Monoclinic Hg2Zn6SeSTe6 from first principles

This crystal was built from CdZn3SeTe3 (R3m; itself made from ZnTe by substitution) by replacing 50% of the Se by S in an ordered pattern, then replacing Cd by Hg.

How was it computed?
HSE06: hybrid DFT (VASP), gave the structure
evGW0@r2SCAN: many-body GW (VASP), at the HSE06 geometry

Computing times, on virtual CPUs of a shared Intel Xeon server
Method | k-points | One run
HSE06 (VASP) | 3×2×3 | 11 min on 16 CPUs
r2SCAN (VASP) | 6×4×6 | 6.6 min on 16 CPUs
PBEsol0 (VASP) | 3×2×3 | 7.2 min on 16 CPUs
evGW0@r2SCAN (VASP) | 2×1×2 | 32 min on 16 CPUs
One run is the wall time to compute the 16-atom cell from scratch, at fixed geometry with those k-points, plus any analysis of its bands, orbitals and charges, which differs between methods. Semilocal runs correct the energies, forces and stresses of HSE06 (VASP) for a coarse k-mesh, and a single run's time leaves them out.

The evGW0@r2SCAN gap is rough, as its basis and k-mesh aren't fully converged. Spin-orbit coupling is left out of the properties listed below, though the crystal holds Hg and Te. The formation energy's elemental references include the S8 molecule. The HSE06 k-mesh is coarse, which can put its gap about 0.1 eV off.

Where are the atoms?
The crystal is monoclinic (Cm). Its primitive cell in fractional coordinates:
a, b, c = 4.333, 7.499, 14.295 Å; α, β, γ = 94.99°, 98.72°, 90°
Zn 0.4375 0.813 0.875
Zn 0.9395 0.3134 0.8789
Zn 0.1927 0.0649 0.3854
Zn 0.6886 0.5625 0.3772
Zn 0.0643 0.6897 0.1287
Zn 0.5651 0.1866 0.1303
S 0.2759 0.0911 0.5518
Se 0.7758 0.5924 0.5516
Hg 0.3072 0.4276 0.6144
Hg 0.8063 0.943 0.6126
Te 0.4073 0.4676 0.8146
Te 0.9064 0.9708 0.8128
Te 0.1584 0.7219 0.3168
Te 0.6594 0.2172 0.3187
Te 0.0336 0.3441 0.0672
Te 0.5319 0.8441 0.0639

What is known of its stability?
At 0 K, the machine-learned potential SevenNet-l3i5 finds no imaginary vibration in a supercell of 32 atoms.

What does the calculation predict?
Method | Band gap (eV) | Formation energy (eV/atom) | Volume per atom (Å³)
HSE06 | 1.02 | −0.542 | 28.58
evGW0@r2SCAN | 1.13 | n/a | n/a

In HSE06 the gap is direct; the valence edge is mainly Te p. In GPAW, PBEsol gives a band gap of 0.26 eV (while in VASP it gives 0.18 eV). PBEsol in the program VASP disagrees on the band gap, giving 0.18 eV. Local-orbital WC in the program SIESTA disagrees on the band gap, giving 0.33 eV.